Relaxed structures: TiNbSb

In TiNbSb, every Nb atom was replaced by Zr, Mo or Hf. Each began in the structure of TiNbSb, and the atoms and the lattice relaxed within its symmetry.

TiNbSb (I4mm), relaxed in vdW-DF3-opt2 (Quantum ESPRESSO):
{"group": "I4mm", "cell": {"a": 3.526, "c": 8.883}, "sites": [["Nb", "2a", 0, 0, 0.6597], ["Sb", "2a", 0, 0, 0.3297], ["Ti", "2a", 0, 0, 0.0002]]}

TiNbSb (I4mm), relaxed in r2SCAN+SOC (our DFT code):
{"group": "I4mm", "cell": {"a": 3.546, "c": 8.871}, "sites": [["Nb", "2a", 0, 0, 0.6612], ["Sb", "2a", 0, 0, 0.3294], ["Ti", "2a", 0, 0, 0.999]]}

TiZrSb (I4mm), relaxed in PBEsol (our DFT code):
{"group": "I4mm", "cell": {"a": 3.599, "c": 9.161}, "sites": [["Sb", "2a", 0, 0, 0.3356], ["Ti", "2a", 0, 0, 0.9907], ["Zr", "2a", 0, 0, 0.6633]]}

TiZrSb (I4mm), relaxed in vdW-DF3-opt2 (Quantum ESPRESSO):
{"group": "I4mm", "cell": {"a": 3.62, "c": 9.212}, "sites": [["Sb", "2a", 0, 0, 0.3355], ["Ti", "2a", 0, 0, 0.991], ["Zr", "2a", 0, 0, 0.663]]}

TiZrSb (I4mm), relaxed in r2SCAN+SOC (our DFT code):
{"group": "I4mm", "cell": {"a": 3.638, "c": 9.254}, "sites": [["Sb", "2a", 0, 0, 0.3359], ["Ti", "2a", 0, 0, 0.9895], ["Zr", "2a", 0, 0, 0.6641]]}

TiZrSb (I4mm), relaxed in HSE06 (our DFT code):
{"group": "I4mm", "cell": {"a": 3.62, "c": 9.234}, "sites": [["Sb", "2a", 0, 0, 0.3361], ["Ti", "2a", 0, 0, 0.9887], ["Zr", "2a", 0, 0, 0.6648]]}

TiMoSb (I4mm), relaxed in PBEsol (our DFT code):
{"group": "I4mm", "cell": {"a": 3.411, "c": 8.776}, "sites": [["Mo", "2a", 0, 0, 0.6565], ["Sb", "2a", 0, 0, 0.3282], ["Ti", "2a", 0, 0, 0.0048]]}

TiMoSb (I4mm), relaxed in vdW-DF3-opt2 (Quantum ESPRESSO):
{"group": "I4mm", "cell": {"a": 3.435, "c": 8.813}, "sites": [["Mo", "2a", 0, 0, 0.6561], ["Sb", "2a", 0, 0, 0.3285], ["Ti", "2a", 0, 0, 0.0049]]}

TiMoSb (I4mm), relaxed in r2SCAN+SOC (our DFT code):
{"group": "I4mm", "cell": {"a": 3.453, "c": 8.77}, "sites": [["Mo", "2a", 0, 0, 0.658], ["Sb", "2a", 0, 0, 0.3282], ["Ti", "2a", 0, 0, 0.0034]]}

TiMoSb (I4mm), relaxed in HSE06 (our DFT code):
{"group": "I4mm", "cell": {"a": 3.431, "c": 8.719}, "sites": [["Mo", "2a", 0, 0, 0.6577], ["Sb", "2a", 0, 0, 0.3278], ["Ti", "2a", 0, 0, 0.0041]]}

TiHfSb (I4mm), relaxed in PBEsol (our DFT code):
{"group": "I4mm", "cell": {"a": 3.573, "c": 9.139}, "sites": [["Hf", "2a", 0, 0, 0.6626], ["Sb", "2a", 0, 0, 0.3352], ["Ti", "2a", 0, 0, 0.9918]]}

TiHfSb (I4mm), relaxed in vdW-DF3-opt2 (Quantum ESPRESSO):
{"group": "I4mm", "cell": {"a": 3.59, "c": 9.177}, "sites": [["Hf", "2a", 0, 0, 0.6623], ["Sb", "2a", 0, 0, 0.3351], ["Ti", "2a", 0, 0, 0.9923]]}

TiHfSb (I4mm), relaxed in r2SCAN+SOC (our DFT code):
{"group": "I4mm", "cell": {"a": 3.607, "c": 9.201}, "sites": [["Hf", "2a", 0, 0, 0.6636], ["Sb", "2a", 0, 0, 0.335], ["Ti", "2a", 0, 0, 0.991]]}

TiHfSb (I4mm), relaxed in HSE06 (our DFT code):
{"group": "I4mm", "cell": {"a": 3.599, "c": 9.218}, "sites": [["Hf", "2a", 0, 0, 0.6644], ["Sb", "2a", 0, 0, 0.3358], ["Ti", "2a", 0, 0, 0.9893]]}

TiHfSb (I4mm), held on the lattice of TiNbSb, relaxed in r2SCAN (our DFT code):
{"group": "I4mm", "cell": {"a": 3.546, "c": 8.872}, "sites": [["Hf", "2a", 0, 0, 0.6632], ["Sb", "2a", 0, 0, 0.334], ["Ti", "2a", 0, 0, 0.9924]]}

TiHfSb (I4mm), held on the lattice of TiNbSb, relaxed in PBEsol (our DFT code):
{"group": "I4mm", "cell": {"a": 3.505, "c": 8.841}, "sites": [["Hf", "2a", 0, 0, 0.6623], ["Sb", "2a", 0, 0, 0.3344], ["Ti", "2a", 0, 0, 0.9929]]}

TiHfSb (I4mm), held on the lattice of TiNbSb, relaxed in vdW-DF3-opt2 (Quantum ESPRESSO):
{"group": "I4mm", "cell": {"a": 3.526, "c": 8.883}, "sites": [["Hf", "2a", 0, 0, 0.6621], ["Sb", "2a", 0, 0, 0.3343], ["Ti", "2a", 0, 0, 0.9932]]}

TiHfSb (I4mm), held on the lattice of TiNbSb, relaxed in r2SCAN+SOC (our DFT code):
{"group": "I4mm", "cell": {"a": 3.546, "c": 8.87}, "sites": [["Hf", "2a", 0, 0, 0.6632], ["Sb", "2a", 0, 0, 0.3339], ["Ti", "2a", 0, 0, 0.9924]]}

TiHfSb (I4mm), held on the lattice of TiNbSb, relaxed in HSE06 (our DFT code):
{"group": "I4mm", "cell": {"a": 3.533, "c": 8.793}, "sites": [["Hf", "2a", 0, 0, 0.6638], ["Sb", "2a", 0, 0, 0.334], ["Ti", "2a", 0, 0, 0.9918]]}
